RuFe2AlC (P4/mmm)

RuFe2AlC was derived from RuCo2AlC (P4/mmm) by replacing Co by Fe.

Method
Structure relaxed by PBEsol in the program VASP. Also run on that structure: the hybrid HSE06 (VASP).

Computing times, on virtual CPUs of a shared Intel Xeon server
Method | k-points | One run
PBEsol (VASP) | 10×10×9 | not given
r2SCAN (GPAW) | 10×10×9 | 7 min on 8 CPUs
HSE06 (VASP) | 8×8×8 | not given
RPA@PBEsol (VASP) | n/a | not given
PBEsol+DMFT (w2dynamics) | 16×16×16 | not given
One run is the wall time to compute the 5-atom cell from scratch, at fixed geometry with those k-points, plus any analysis of its bands, orbitals and charges, which differs between methods. HSE06 (VASP) takes its exact exchange from every second k-point along each axis. The RPA's time for a cell covers about twenty starts of its program, on the primitive cell and several k-meshes, which count as one run. DMFT's k-points and times are for primitive cells, which can have fewer atoms, and one run covers its bands and all the iterations of its loop.

The formation energy's elemental references include diamond-cubic C. The anisotropy is the energy with the spins across an axis, as a mean over such directions, less that with them along it. Here that axis is the crystal's main axis of symmetry. It is the spin-orbit part alone, with no dipolar or shape energy, for a perfectly ordered crystal at 0 K, from the magnetic force theorem on a finer k-mesh than the one listed (in the first method, 17×17×16). In tests on 17 metals, PBEsol gave the measured sign for 16, but came within a factor of two for only 10. HSE06 tends to make a metal's bands too wide and its moments too large, so a GGA is often nearer to measurement. Bulk RuFe2AlC was computed with parallel spins. At its relaxed geometry under PBEsol, the lower of two antiparallel starts ends within 15 meV per magnetic atom, so the true order is left open.

Structure
{"space_group": "P4/mmm (No. 123)", "abc_angstrom": [3.734, 3.734, 3.99], "angles": [90, 90, 90], "sites": [["C", "1b", 0, 0, 0.5], ["Al", "1c", 0.5, 0.5, 0], ["Fe", "2e", 0, 0.5, 0.5], ["Ru", "1a", 0, 0, 0]]}

Properties
Formation energy (eV/atom): PBEsol gives −0.194
Spin moment per atom (μB): PBEsol gives 0.56, HSE06 gives 0.90
Volume per atom (Å³): PBEsol gives 11.13
Magnetocrystalline anisotropy (positive for an easy axis), in meV/atom: PBEsol gives −0.040

It has no band gap in PBEsol, and the states at the Fermi level are mainly Fe d. It has none in HSE06 either. Dynamical mean-field theory (PBEsol+DMFT in w2dynamics; U = 6.6 eV and J = 0.82 eV on Fe d; U = 4.7 eV and J = 0.62 eV on Ru d) describes the paramagnet at 600 K. Such results depend on U and J. The paramagnet is a Fermi liquid. It has a mass enhancement of 2.2 and unscreened d moments of up to 0.9 μB.

Stability
At 0 K, PBEsol finds no imaginary vibration at the zone centre, though the machine-learned potential MACE-MPA-0 finds it unstable, with imaginary vibration in a supercell of 40 atoms (down to 74i cm⁻¹). The RPA's numerical error is about 5 meV per atom in a crystal with a clear gap and 15 in one without (40 in a magnetic metal), or at times three times that, so it doesn't resolve smaller differences. Its formation energies count from magnetic elements whose own energies can be 0.1 to 0.2 eV per atom off. In RPA@PBEsol (VASP), at the PBEsol geometry and so with some strain energy, this crystal's formation energy from the elements is −0.096 eV/atom.